Relaxed structures: HfZr3O8

In HfZr3O8, one Zr atom in 6 (site 2 of 2) was replaced by Sc, Y or Nb. All runs used one cell of 24 atoms, in which the atoms and the lattice relaxed.

Sc substituting for Zr (site 2 of 2) in HfZr3O8 (Pmm2), 1 in 6, spin-polarized, relaxed in PBEsol (VASP):
24
Lattice="-3.5872 -0.0036 -5.116 3.5872 -0.0036 -5.116 0 -7.1877 -0.005" pbc="T T T"
O -0.003 -5.371 -8.751
O -0.011 -1.816 -8.701
Zr -1.794 -1.807 -7.662
Zr 1.794 -1.808 -7.661
O -1.794 -3.6 -6.636
O 1.794 -3.6 -6.615
O -1.794 -0.007 -6.636
O 1.794 -0.011 -6.617
O -0.043 -5.386 -6.164
O -0.014 -1.815 -6.132
Zr -0.001 -7.176 -5.126
Hf 0.001 -3.622 -5.117
Hf 3.586 -3.622 -5.117
O 1.794 -7.189 -4.068
O 1.794 -3.586 -4.09
O -1.794 -3.543 -4.113
O -1.794 -0.045 -4.084
O 0.003 -5.368 -3.635
O 0.011 -1.812 -3.585
Sc -1.794 -5.394 -2.565
Zr 1.794 -5.39 -2.579
O 0.043 -5.383 -1.048
O 0.014 -1.811 -1.016
Zr 0.001 -7.173 -0.01

Y substituting for Zr (site 2 of 2) in HfZr3O8 (Pmm2), 1 in 6, spin-polarized, relaxed in PBEsol (VASP):
24
Lattice="-3.6122 -0.0036 -5.1589 3.6122 -0.0036 -5.1589 0 -7.2446 -0.005" pbc="T T T"
O -0.123 -5.403 -8.912
O 0.027 -1.82 -8.72
Zr -1.806 -1.82 -7.711
Zr 1.806 -1.804 -7.722
O -1.806 -7.229 -6.696
O -1.806 -3.668 -6.74
O 1.806 -3.529 -6.614
O 1.806 -0.105 -6.598
O -0.019 -5.436 -6.239
O -0.113 -1.832 -6.134
Zr 0.013 -7.235 -5.163
Zr 3.599 -7.235 -5.163
Hf 0.015 -3.666 -5.172
Hf 3.597 -3.666 -5.172
O -1.806 -3.613 -4.188
O 1.806 -3.479 -4.148
O 1.806 -0.098 -4.081
O -1.806 -0.003 -4.125
O 0.123 -5.4 -3.753
O -0.027 -1.816 -3.561
Zr 1.806 -5.469 -2.586
Y -1.806 -5.434 -2.619
O 0.019 -5.432 -1.08
O 0.113 -1.828 -0.975

Nb substituting for Zr (site 2 of 2) in HfZr3O8 (Pmm2), 1 in 6, spin-polarized, relaxed in PBEsol (VASP):
24
Lattice="-3.5726 0.0024 -5.1475 3.5726 0.0024 -5.1475 0 -7.1439 0.0033" pbc="T T T"
O -0.035 -1.802 -8.781
O 0.059 -5.333 -8.741
Nb 1.786 -5.351 -7.711
Zr -1.786 -5.348 -7.713
O 1.786 -7.083 -6.699
O 1.786 -3.628 -6.691
O -1.786 -3.534 -6.656
O -1.786 -0.03 -6.668
O -0.062 -5.344 -6.185
O 0.076 -1.795 -6.19
Zr -3.566 -7.135 -5.149
Zr -0.007 -7.135 -5.149
Hf -3.565 -3.572 -5.14
Hf -0.007 -3.572 -5.14
O 1.786 -7.065 -4.099
O 1.786 -3.65 -4.121
O -1.786 -3.505 -4.109
O -1.786 -0.06 -4.091
O -0.059 -5.335 -3.594
O 0.035 -1.805 -3.633
Zr -1.786 -1.795 -2.582
Zr 1.786 -1.791 -2.577
O 0.062 -5.346 -1.037
O -0.076 -1.797 -1.042
